Relaxed structures: Ca3Ni2Sn4

Films of Ca3Ni2Sn4 with (010) faces were cut to different thicknesses. Each has the bulk's composition, and bare surfaces. Indices refer to the conventional cell of the ordered crystal (C2/m). The in-plane lattice was held at the bulk's, and all atoms relaxed.

Ca3Ni2Sn4 (C2/m), relaxed in PBEsol:
{"group": "C2/m", "cell": {"a": 11.035, "b": 4.563, "c": 8.559, "beta": 105.06}, "sites": [["Ca", "2a", 0, 0, 0], ["Ca", "4i", 0.1165, 0.5, 0.6894], ["Ni", "4i", 0.1876, 0.5, 0.3699], ["Sn", "4i", 0.1053, 0, 0.406], ["Sn", "4i", 0.2119, 0.5, 0.087]]}

The (010) surface of Ca3Ni2Sn4 (C2/m), 4.6 Å film, relaxed in r2SCAN:
18
Lattice="8.6693 -0.0155 0 -2.9298 10.8072 0 0 0 15.2799" pbc="T T F"
Sn 3.798 4.183 6.164
Sn 1.942 6.609 6.164
Ca -1.465 5.404 6.406
Sn 0.11 2.239 6.461
Sn 5.63 8.553 6.461
Ca 5.816 1.117 6.66
Ca -0.077 9.675 6.66
Ni 2.522 2.209 7.071
Ni 3.218 8.583 7.071
Ni 4.683 3.179 8.209
Ni 1.057 7.613 8.209
Ca 1.388 4.271 8.62
Ca 4.351 6.52 8.62
Sn 7.095 3.149 8.819
Sn -1.355 7.642 8.819
Ca 0 0 8.873
Sn 3.407 1.205 9.116
Sn 2.333 9.586 9.116

The (010) surface of Ca3Ni2Sn4 (C2/m), 4.6 Å film, relaxed in PBEsol:
18
Lattice="8.5583 0.002 0 -2.8707 10.6543 0 0 0 15.2799" pbc="T T F"
Sn 3.754 4.125 6.111
Sn 1.934 6.531 6.111
Ca -1.435 5.327 6.38
Sn 0.125 2.168 6.469
Sn 5.563 8.488 6.469
Ca 5.742 1.08 6.695
Ca -0.054 9.577 6.695
Ni 2.518 2.158 7.084
Ni 3.17 8.498 7.084
Ni 4.605 3.171 8.196
Ni 1.083 7.485 8.196
Ca 1.381 4.25 8.585
Ca 4.306 6.407 8.585
Sn 6.998 3.161 8.811
Sn -1.311 7.495 8.811
Ca 0 0 8.9
Sn 3.369 1.204 9.168
Sn 2.318 9.452 9.168

The (010) surface of Ca3Ni2Sn4 (C2/m), 6.8 Å film, relaxed in r2SCAN:
27
Lattice="8.6693 -0.0155 0 -2.9298 10.8072 0 0 0 17.5598" pbc="T T F"
Sn 0.195 2.239 6.203
Sn 5.545 8.553 6.203
Ca 5.778 1.334 6.479
Sn 3.977 4.256 6.534
Sn 1.763 6.536 6.534
Ca -0.038 9.458 6.479
Ca -1.465 5.404 6.597
Ni 2.61 2.18 6.761
Ni 3.13 8.611 6.761
Ca 0 0 8.78
Sn 3.243 1.01 8.78
Sn 7.292 2.977 8.78
Ni 4.636 3.178 8.78
Ca 1.611 4.056 8.78
Ca 4.129 6.736 8.78
Ni 1.104 7.613 8.78
Sn -1.552 7.815 8.78
Sn 2.497 9.782 8.78
Ni 2.61 2.18 10.799
Ni 3.13 8.611 10.799
Sn 3.977 4.256 11.026
Ca -1.465 5.404 10.963
Sn 1.763 6.536 11.026
Ca 5.778 1.334 11.081
Ca -0.038 9.458 11.081
Sn 0.195 2.239 11.357
Sn 5.545 8.553 11.357

The (010) surface of Ca3Ni2Sn4 (C2/m), 6.8 Å film, relaxed in PBEsol:
27
Lattice="8.5583 0.002 0 -2.8707 10.6543 0 0 0 17.5598" pbc="T T F"
Sn 0.213 2.18 6.211
Sn 5.475 8.476 6.211
Ca 5.688 1.315 6.469
Sn 3.959 4.236 6.539
Sn 1.729 6.421 6.539
Ca 0 9.341 6.469
Ca -1.435 5.327 6.623
Ni 2.623 2.149 6.751
Ni 3.065 8.507 6.751
Ca 0 0 8.78
Sn 3.168 0.97 8.78
Sn 7.185 2.94 8.78
Ni 4.564 3.129 8.78
Ca 1.601 3.991 8.78
Ca 4.087 6.666 8.78
Ni 1.123 7.528 8.78
Sn -1.497 7.716 8.78
Sn 2.52 9.687 8.78
Ni 2.623 2.149 10.809
Ni 3.065 8.507 10.809
Ca -1.435 5.327 10.937
Sn 3.959 4.236 11.021
Sn 1.729 6.421 11.021
Ca 5.688 1.315 11.091
Ca 0 9.341 11.091
Sn 0.213 2.18 11.348
Sn 5.475 8.476 11.348

The (010) surface of Ca3Ni2Sn4 (C2/m), 9.1 Å film, relaxed in r2SCAN:
36
Lattice="8.6693 -0.0155 0 -2.9298 10.8072 0 0 0 19.8396" pbc="T T F"
Sn 3.984 4.224 6.225
Sn 1.755 6.567 6.225
Sn 0.411 1.571 6.318
Sn 5.329 9.221 6.318
Ca 5.804 1.069 6.546
Ca -1.465 5.404 6.513
Ca -0.064 9.722 6.546
Ni 2.817 2.077 6.867
Ni 2.923 8.715 6.867
Ni 4.695 3.318 8.499
Ca 1.563 4.057 8.54
Ca 4.176 6.734 8.54
Ni 1.044 7.474 8.499
Sn 7.246 2.885 8.586
Sn -1.507 7.907 8.586
Sn 3.284 1.195 9.077
Sn 2.456 9.597 9.077
Ca 0 0 9.309
Ca -1.465 5.404 10.531
Sn 3.921 4.193 10.762
Sn 1.819 6.598 10.762
Ca 5.641 1.331 11.3
Ni 2.509 2.07 11.341
Sn -0.042 2.503 11.254
Sn 5.781 8.289 11.254
Ni 3.23 8.721 11.341
Ca 0.098 9.461 11.3
Ni 4.388 3.311 12.973
Ni 1.352 7.481 12.973
Ca 0 0 13.327
Ca 1.401 4.319 13.294
Ca 4.339 6.473 13.294
Sn 6.793 3.817 13.522
Sn -1.054 6.974 13.522
Sn 3.22 1.164 13.615
Sn 2.52 9.628 13.615

The (010) surface of Ca3Ni2Sn4 (C2/m), 9.1 Å film, relaxed in PBEsol:
36
Lattice="8.5583 0.002 0 -2.8707 10.6543 0 0 0 19.8396" pbc="T T F"
Sn 3.951 4.206 6.206
Sn 1.737 6.45 6.206
Sn 0.427 1.539 6.367
Sn 5.261 9.117 6.367
Ca 5.71 1.065 6.545
Ca -1.435 5.327 6.527
Ca -0.022 9.591 6.545
Ni 2.825 2.057 6.87
Ni 2.862 8.599 6.87
Ni 4.628 3.295 8.484
Ca 1.556 4.01 8.536
Ca 4.131 6.647 8.536
Ni 1.06 7.361 8.484
Sn 7.148 2.836 8.59
Sn -1.46 7.82 8.59
Sn 3.225 1.166 9.091
Sn 2.462 9.49 9.091
Ca 0 0 9.349
Ca -1.435 5.327 10.491
Sn 3.898 4.163 10.749
Sn 1.79 6.493 10.749
Sn -0.025 2.493 11.249
Sn 5.712 8.163 11.249
Ca 5.567 1.32 11.303
Ca 0.121 9.337 11.303
Ni 2.495 2.034 11.356
Ni 3.192 8.623 11.356
Ni 4.298 3.272 12.97
Ni 1.39 7.384 12.97
Ca 0 0 13.313
Ca 1.413 4.264 13.294
Ca 4.275 6.392 13.294
Sn 6.696 3.79 13.472
Sn -1.009 6.866 13.472
Sn 3.172 1.123 13.634
Sn 2.516 9.534 13.634
